Crystal record: CsLaZnF6 (P312)

CsLaZnF6 was derived from CsScHgF6 (P312) by replacing Hg by Zn, then replacing Sc by La.

Method
PBEsol: plane-wave DFT (GPAW), gave the structure
HSE06: hybrid DFT (VASP), at the PBEsol geometry
PBEsol+U: plane-wave DFT (VASP; U = 7.5 eV on Zn d), at the PBEsol geometry

Computing times, on virtual CPUs of a shared Intel Xeon server
Method | k-points | One run
PBEsol (GPAW) | 6×6×4 | 4.1 min on 2 CPUs
PBEsol+U (VASP) | 6×6×4 | not given
r2SCAN (GPAW) | 6×6×4 | 9.2 min on 4 CPUs
MGGAC (VASP) | 6×6×4 | not given
DD-r2SCANH (VASP) | 3×3×3 | not given
HSE06 (VASP) | 3×3×3 | not given
HSE06+BSE (VASP) | 4×4×3 | not given
One run is the wall time to compute the 9-atom cell from scratch, at fixed geometry with those k-points, plus any analysis of its bands, orbitals and charges, which differs between methods. One run of DD-r2SCANH (VASP) leaves out the run for its permittivity. The time of a method with +BSE in its name includes its semilocal bands and screening, but not the run whose gap it borrows.

Structure
{"space_group": "P312 (No. 149)", "abc_angstrom": [5.922, 5.922, 6.273], "angles": [90, 90, 120], "sites": [["F", "6l", 0.0335, 0.3991, 0.3141], ["La", "1f", 0.6667, 0.3333, 0.5], ["Cs", "1a", 0, 0, 0], ["Zn", "1d", 0.3333, 0.6667, 0.5]]}

Cs has 6 F at 3.01 Å; La has 6 F at 2.32 Å; Zn has 6 F at 2.05 Å.

Stability
At 0 K, PBEsol finds no imaginary vibration at the zone centre, though the machine-learned potential PET-MAD-S 1.6+D3(BJ) finds a vibration that is very soft or unstable.

Properties
Property | Method and value
Band gap (eV) | PBEsol gives 5.24, HSE06 gives 7.47, PBEsol+U gives 5.98
Formation energy (eV/atom) | PBEsol gives −3.152
Volume per atom (Å³) | PBEsol gives 21.17
Bulk modulus (GPa) | PBEsol gives 25
Harmonic-mean electron mass (m_e) | PBEsol gives 0.613, PBEsol+U gives 0.615
Shear modulus (GPa) | PBEsol gives 9

In PBEsol the gap is direct; the valence edge is mainly F p and Zn d; the conduction edge is mainly Zn s and F s. The hybrid DD-r2SCANH in the program VASP disagrees on the band gap, giving 10.96 eV.